Orthorhombic MgY6Ru5 from first principles

The starting structure is a calculated one from the Alexandria database (agm006132303).

How was it computed?
r2SCAN: meta-GGA DFT (our DFT code), gave the structure
HSE06: hybrid DFT (our DFT code), at the r2SCAN geometry
PBEsol: plane-wave DFT (our DFT code), relaxed for itself
MACE-MPA-0: machine-learned potential, relaxed for itself

Computing times, on virtual CPUs of a shared AMD EPYC server
Method | k-points | One run
r2SCAN (our DFT code) | 7×7×7 | 2.3 min on 1 CPU
r2SCAN (VASP) | 7×7×7 | not given
PBEsol (our DFT code) | 7×7×7 | 98 s on 1 CPU
r2SCAN+SOC (our DFT code) | 7×7×7 | 1.8 min on 6 CPUs
mBEEF (VASP) | 7×7×7 | not given
HSE06 (our DFT code) | 7×7×7 | 51 s on 16 CPUs
MACE-MPA-0 | n/a | under 1 s on 1 CPU
One run is the wall time to compute the 12-atom cell from scratch, at fixed geometry with those k-points, plus any analysis of its bands, orbitals and charges, which differs between methods.

HSE06 tends to make a metal's bands too wide and its moments too large, so a GGA is often nearer to measurement. The density of states is a broadened average over interpolated bands, and can be 20% or more from the value at the Fermi level itself.

Where are the atoms?
Orthorhombic, Immm (No. 71), with a = 4.883 Å, b = 6.919 Å, c = 14.516 Å
Mg 2b (1/2, 0, 0)
Y 4g (0, 0.267, 0), 8l (0, 0.241, 0.3267)
Ru 2c (0, 0, 1/2), 4i (0, 0, 0.1612), 4j (0, 1/2, 0.1666)

What does the calculation predict?
Property | r2SCAN | HSE06 | PBEsol | MACE-MPA-0
Formation energy (eV/atom) | −0.302 | n/a | −0.234 | −0.278
Volume per atom (Å³) | 20.43 | n/a | 19.75 | 20.72
Bulk modulus (GPa) | n/a | n/a | 107 | 94
Density of states within 0.4 eV of E_F (states/eV per atom) | 0.59 | 0.45 | 0.64 | n/a
Shear modulus (GPa) | n/a | n/a | 44 | 46
Debye temperature from elasticity (K) | n/a | n/a | 300 | 307
Highest phonon at Γ (cm⁻¹) | n/a | n/a | 268 | 245

It has no band gap in r2SCAN, and the states at the Fermi level are mainly Y d and Ru d. It has none in HSE06 either.

What is known of its stability?
At 0 K, PBEsol finds no imaginary vibration at the zone centre.